Relaxed structures: InGaBP3

In InGaBP3, a fraction x of the Ga atoms was replaced by Al. Every composition used one cell of 12 atoms with 2 of these sites, and the atoms and the lattice relaxed.

InGaBP3 (Cm), relaxed in r2SCAN+rVV10:
{"group": "Cm", "cell": {"a": 12.385, "b": 3.67, "c": 5.395, "beta": 115.79}, "sites": [["B", "2a", 0.1644, 0.5, 0.6728], ["Ga", "2a", 0.0064, 0, 0.0067], ["In", "2a", 0.3293, 0, 0.3335], ["P", "2a", 0.0261, 0.5, 0.763], ["P", "2a", 0.1564, 0, 0.4648], ["P", "2a", 0.3173, 0.5, 0.0091]]}

In2AlGaB2P6 (P1), relaxed in PBEsol:
12
Lattice="-3.8906 -1.8272 -4.8218 -6.1907 1.8276 0.0633 2.2998 3.6548 -4.8853" pbc="T T T"
B -4.411 3.651 -8.011
P -6.368 3.656 -7.839
In -7.225 1.83 -6.364
In -1.023 3.653 -6.422
P -3.558 -0.002 -6.245
P -3.543 3.658 -6.244
Ga -3.957 1.829 -4.851
Al 2.236 3.654 -4.908
P -6.184 1.829 -4.053
P 0.008 3.653 -4.11
B -0.533 1.832 -3.194
P -2.49 1.826 -3.013

In2AlGaB2P6 (P1), relaxed in r2SCAN+rVV10:
12
Lattice="-3.9001 -1.8346 -4.829 -6.2032 1.8348 0.0615 2.303 3.6694 -4.8905" pbc="T T T"
B -4.426 3.665 -8.017
P -6.392 3.671 -7.852
In -7.241 1.837 -6.377
In -1.03 3.667 -6.435
P -3.565 -0.003 -6.245
P -3.554 3.673 -6.243
Ga -3.963 1.836 -4.859
Al 2.241 3.669 -4.915
P -6.191 1.836 -4.069
P 0.014 3.668 -4.125
B -0.536 1.839 -3.192
P -2.501 1.834 -3.017

InAlBP3 (Cm), relaxed in HSE06:
{"group": "Cm", "cell": {"a": 12.425, "b": 3.67, "c": 5.416, "beta": 115.73}, "sites": [["Al", "2a", 0.4941, 0.5, 0.9945], ["B", "2a", 0.3352, 0, 0.3429], ["In", "2a", 0.171, 0.5, 0.6761], ["P", "2a", 0.183, 0, 0.375], ["P", "2a", 0.3434, 0.5, 0.1528], ["P", "2a", 0.4733, 0, 0.7087]]}

InAlBP3 (Cm), relaxed in r2SCAN+rVV10:
{"group": "Cm", "cell": {"a": 12.421, "b": 3.67, "c": 5.414, "beta": 115.72}, "sites": [["Al", "2a", 0.4942, 0.5, 0.9944], ["B", "2a", 0.3351, 0, 0.3432], ["In", "2a", 0.171, 0.5, 0.6764], ["P", "2a", 0.1826, 0, 0.3745], ["P", "2a", 0.3437, 0.5, 0.1521], ["P", "2a", 0.4734, 0, 0.7094]]}
